Relaxed structures: ZrTaN2

In ZrTaN2, one Zr atom in 9 was replaced by Ti, V or Hf. All runs used one cell of 36 atoms, in which the atoms and the lattice relaxed.

ZrTaN2 (P-6m2), relaxed in r2SCAN+rVV10 (VASP):
{"group": "P-6m2", "cell": {"a": 3.049, "c": 5.575}, "sites": [["N", "2i", "2/3", "1/3", 0.2626], ["Ta", "1d", "1/3", "2/3", 0.5], ["Zr", "1a", 0, 0, 0]]}

Ti substituting for Zr in ZrTaN2 (P-6m2), 1 in 9, relaxed in PBEsol (VASP):
{"group": "R3m", "cell": {"a": 9.084, "c": 16.522}, "sites": [["N", "9b", 0.2175, 0.1087, 0.9137], ["N", "9b", 0.2177, 0.1088, 0.0861], ["N", "9b", 0.2217, 0.4435, 0.4206], ["N", "9b", 0.2219, 0.4437, 0.2465], ["N", "9b", 0.2219, 0.111, 0.4207], ["N", "9b", 0.2221, 0.4442, 0.9124], ["Ta", "9b", 0.1107, 0.5554, 0.1671], ["Ta", "9b", 0.1109, 0.2218, 0.1662], ["Ta", "9b", 0.1109, 0.2218, 0.8334], ["Ti", "3a", 0, 0, 0.9998], ["Zr", "3a", 0, 0, 0.333], ["Zr", "3a", 0, 0, 0.667], ["Zr", "18c", 0.0034, 0.3364, 0.6667]]}

V substituting for Zr in ZrTaN2 (P-6m2), 1 in 9, relaxed in PBEsol (VASP):
{"group": "R3m", "cell": {"a": 9.068, "c": 16.515}, "sites": [["N", "9b", 0.2148, 0.1074, 0.914], ["N", "9b", 0.215, 0.1075, 0.0857], ["N", "9b", 0.2213, 0.4426, 0.4204], ["N", "9b", 0.2217, 0.4433, 0.2468], ["N", "9b", 0.2218, 0.4435, 0.9124], ["N", "9b", 0.222, 0.111, 0.4207], ["Ta", "9b", 0.1107, 0.2213, 0.8332], ["Ta", "9b", 0.1108, 0.2217, 0.1664], ["Ta", "9b", 0.111, 0.5555, 0.1671], ["V", "3a", 0, 0, 0.9997], ["Zr", "3a", 0, 0, 0.3327], ["Zr", "3a", 0, 0, 0.6673], ["Zr", "18c", 0.0055, 0.3385, 0.6667]]}

Hf substituting for Zr in ZrTaN2 (P-6m2), 1 in 9, relaxed in PBEsol (VASP):
{"group": "R3m", "cell": {"a": 9.108, "c": 16.575}, "sites": [["Hf", "3a", 0, 0, 0.0001], ["N", "9b", 0.1099, 0.2198, 0.0869], ["N", "9b", 0.1099, 0.2199, 0.9132], ["N", "9b", 0.111, 0.5555, 0.9125], ["N", "9b", 0.111, 0.222, 0.5791], ["N", "9b", 0.111, 0.5555, 0.0873], ["N", "9b", 0.1111, 0.2221, 0.7542], ["Ta", "9b", 0.222, 0.444, 0.8336], ["Ta", "9b", 0.222, 0.4441, 0.1664], ["Ta", "9b", 0.2221, 0.4443, 0.5], ["Zr", "3a", 0, 0, 0.3333], ["Zr", "3a", 0, 0, 0.6666], ["Zr", "18c", 0, 0.3336, 0.3333]]}

Hf substituting for Zr in ZrTaN2 (P-6m2), 1 in 9, relaxed in r2SCAN+rVV10 (VASP):
{"group": "R3m", "cell": {"a": 9.137, "c": 16.715}, "sites": [["Hf", "3a", 0, 0, 0.9999], ["N", "9b", 0.2195, 0.1098, 0.9131], ["N", "9b", 0.2196, 0.1098, 0.0867], ["N", "9b", 0.222, 0.111, 0.421], ["N", "9b", 0.2221, 0.111, 0.2456], ["N", "9b", 0.2222, 0.4444, 0.2459], ["N", "9b", 0.2222, 0.4444, 0.4209], ["Ta", "9b", 0.1107, 0.5553, 0.4998], ["Ta", "9b", 0.1107, 0.5554, 0.1669], ["Ta", "9b", 0.1109, 0.5555, 0.8333], ["Zr", "3a", 0, 0, 0.3334], ["Zr", "3a", 0, 0, 0.6667], ["Zr", "18c", 0.0003, 0.3334, 0]]}
